Relaxed structures: Zr6MnSn2

One point defect at a time was put into Zr6MnSn2: Zr vacancy (14-fold site); Mn-on-Sn antisite. The perfect cell has 27 atoms. Its lattice was held, and the atoms relaxed.

A neutral Zr vacancy (14-fold site) in Zr6MnSn2 (P-62m), 27-atom cell, relaxed in r2SCAN (doubtful: the result may have an error that comes from the set-up or the analysis):
{"group": "Amm2", "cell": {"a": 10.418, "b": 13.885, "c": 8.016}, "sites": [["Mn", "2b", 0.5, 0, 0.9966], ["Mn", "4c", 0.1573, 0, 0.0234], ["Sn", "4d", 0, 0.175, 0.5029], ["Sn", "8f", 0.3263, 0.1702, 0.5023], ["Zr", "2b", 0.5, 0, 0.6066], ["Zr", "4c", 0.161, 0, 0.5946], ["Zr", "4c", 0.3472, 0, 0.2439], ["Zr", "4d", 0, 0.1143, 0.8674], ["Zr", "4e", 0.5, 0.1976, 0.1978], ["Zr", "8f", 0.1613, 0.1776, 0.1932], ["Zr", "8f", 0.3303, 0.1171, 0.8781]]}

A neutral Zr vacancy (14-fold site) in Zr6MnSn2 (P-62m), 27-atom cell, relaxed in PBEsol (doubtful: the result may have an error that comes from the set-up or the analysis):
{"group": "Amm2", "cell": {"a": 10.335, "b": 13.707, "c": 7.914}, "sites": [["Mn", "2b", 0.5, 0, 0.9969], ["Mn", "4c", 0.1557, 0, 0.0206], ["Sn", "4d", 0, 0.1738, 0.5019], ["Sn", "8f", 0.3264, 0.1701, 0.5025], ["Zr", "2b", 0.5, 0, 0.6066], ["Zr", "4c", 0.1614, 0, 0.5991], ["Zr", "4c", 0.3464, 0, 0.245], ["Zr", "4d", 0, 0.1159, 0.8672], ["Zr", "4e", 0.5, 0.1975, 0.1983], ["Zr", "8f", 0.1614, 0.1781, 0.192], ["Zr", "8f", 0.3306, 0.1177, 0.878]]}

A neutral Mn-on-Sn antisite in Zr6MnSn2 (P-62m), 27-atom cell, spin-polarized, relaxed in r2SCAN:
{"group": "P-6", "cell": {"a": 8.016, "c": 10.418}, "sites": [["Mn", "1b", 0, 0, 0.5], ["Mn", "1e", "2/3", "1/3", 0], ["Mn", "2g", 0, 0, 0.1646], ["Sn", "1c", "1/3", "2/3", 0], ["Sn", "2h", "1/3", "2/3", 0.3356], ["Sn", "2i", "2/3", "1/3", 0.3219], ["Zr", "3j", 0.2535, 0.0062, 0], ["Zr", "3k", 0.3981, 0.3888, 0.5], ["Zr", "6l", 0.0011, 0.2454, 0.3338], ["Zr", "6l", 0.0019, 0.6118, 0.1622]]}

A neutral Mn-on-Sn antisite in Zr6MnSn2 (P-62m), 27-atom cell, spin-polarized, relaxed in PBEsol:
{"group": "P-6", "cell": {"a": 7.914, "c": 10.335}, "sites": [["Mn", "1b", 0, 0, 0.5], ["Mn", "1e", "2/3", "1/3", 0], ["Mn", "2g", 0, 0, 0.1669], ["Sn", "1c", "1/3", "2/3", 0], ["Sn", "2h", "1/3", "2/3", 0.3288], ["Sn", "2i", "2/3", "1/3", 0.3298], ["Zr", "3j", 0.2451, 0.0014, 0], ["Zr", "3k", 0.3931, 0.3921, 0.5], ["Zr", "6l", 0.0019, 0.2429, 0.3323], ["Zr", "6l", 0.397, 0.3874, 0.1597]]}
